Relaxed structures: TlS

In TlS at 2 GPa, every Tl atom was replaced by Al, Ga or In. Each began in the structure of TlS, and the atoms and the lattice relaxed at 2 GPa within its symmetry.

TlS (I4/mcm), at 2 GPa, relaxed in PBEsol (GPAW):
{"group": "I4/mcm", "cell": {"a": 7.516, "c": 6.724}, "sites": [["S", "8h", 0.1807, 0.3193, 0.5], ["Tl", "4a", 0, 0, 0.25], ["Tl", "4b", 0, 0.5, 0.25]]}

TlS (I4/mcm), at 2 GPa, relaxed in LDA (CP2K):
{"group": "I4/mcm", "cell": {"a": 7.446, "c": 6.703}, "sites": [["S", "8h", 0.1831, 0.3169, 0.5], ["Tl", "4a", 0, 0, 0.25], ["Tl", "4b", 0, 0.5, 0.25]]}

AlS (I4/mcm), at 2 GPa, relaxed in r2SCAN (VASP):
{"group": "I4/mcm", "cell": {"a": 7.484, "c": 5.702}, "sites": [["Al", "4a", 0, 0, 0.25], ["Al", "4b", 0, 0.5, 0.25], ["S", "8h", 0.1637, 0.3363, 0]]}

AlS (I4/mcm), at 2 GPa, relaxed in PBEsol (GPAW):
{"group": "I4/mcm", "cell": {"a": 7.211, "c": 5.735}, "sites": [["Al", "4a", 0, 0, 0.25], ["Al", "4b", 0, 0.5, 0.25], ["S", "8h", 0.1713, 0.3287, 0]]}

AlS (I4/mcm), at 2 GPa, relaxed in LDA (CP2K):
{"group": "I4/mcm", "cell": {"a": 7.183, "c": 5.661}, "sites": [["Al", "4a", 0, 0, 0.25], ["Al", "4b", 0, 0.5, 0.25], ["S", "8h", 0.1703, 0.3297, 0]]}

GaS (I4/mcm), at 2 GPa, relaxed in r2SCAN (VASP):
{"group": "I4/mcm", "cell": {"a": 7.364, "c": 5.943}, "sites": [["Ga", "4a", 0, 0, 0.25], ["Ga", "4b", 0, 0.5, 0.25], ["S", "8h", 0.1667, 0.3333, 0]]}

GaS (I4/mcm), at 2 GPa, relaxed in PBEsol (GPAW):
{"group": "I4/mcm", "cell": {"a": 7.166, "c": 5.936}, "sites": [["Ga", "4a", 0, 0, 0.25], ["Ga", "4b", 0, 0.5, 0.25], ["S", "8h", 0.1744, 0.3256, 0.5]]}

GaS (I4/mcm), at 2 GPa, relaxed in LDA (CP2K):
{"group": "I4/mcm", "cell": {"a": 7.123, "c": 5.867}, "sites": [["Ga", "4a", 0, 0, 0.25], ["Ga", "4b", 0, 0.5, 0.25], ["S", "8h", 0.1728, 0.3272, 0.5]]}

InS (I4/mcm), at 2 GPa, relaxed in r2SCAN (VASP):
{"group": "I4/mcm", "cell": {"a": 7.686, "c": 6.541}, "sites": [["In", "4a", 0, 0, 0.25], ["In", "4b", 0, 0.5, 0.25], ["S", "8h", 0.1721, 0.3279, 0.5]]}

InS (I4/mcm), at 2 GPa, relaxed in PBEsol (GPAW):
{"group": "I4/mcm", "cell": {"a": 7.487, "c": 6.468}, "sites": [["In", "4a", 0, 0, 0.25], ["In", "4b", 0, 0.5, 0.25], ["S", "8h", 0.1776, 0.3224, 0.5]]}

InS (I4/mcm), at 2 GPa, relaxed in LDA (CP2K):
{"group": "I4/mcm", "cell": {"a": 7.433, "c": 6.436}, "sites": [["In", "4a", 0, 0, 0.25], ["In", "4b", 0, 0.5, 0.25], ["S", "8h", 0.1784, 0.3216, 0.5]]}
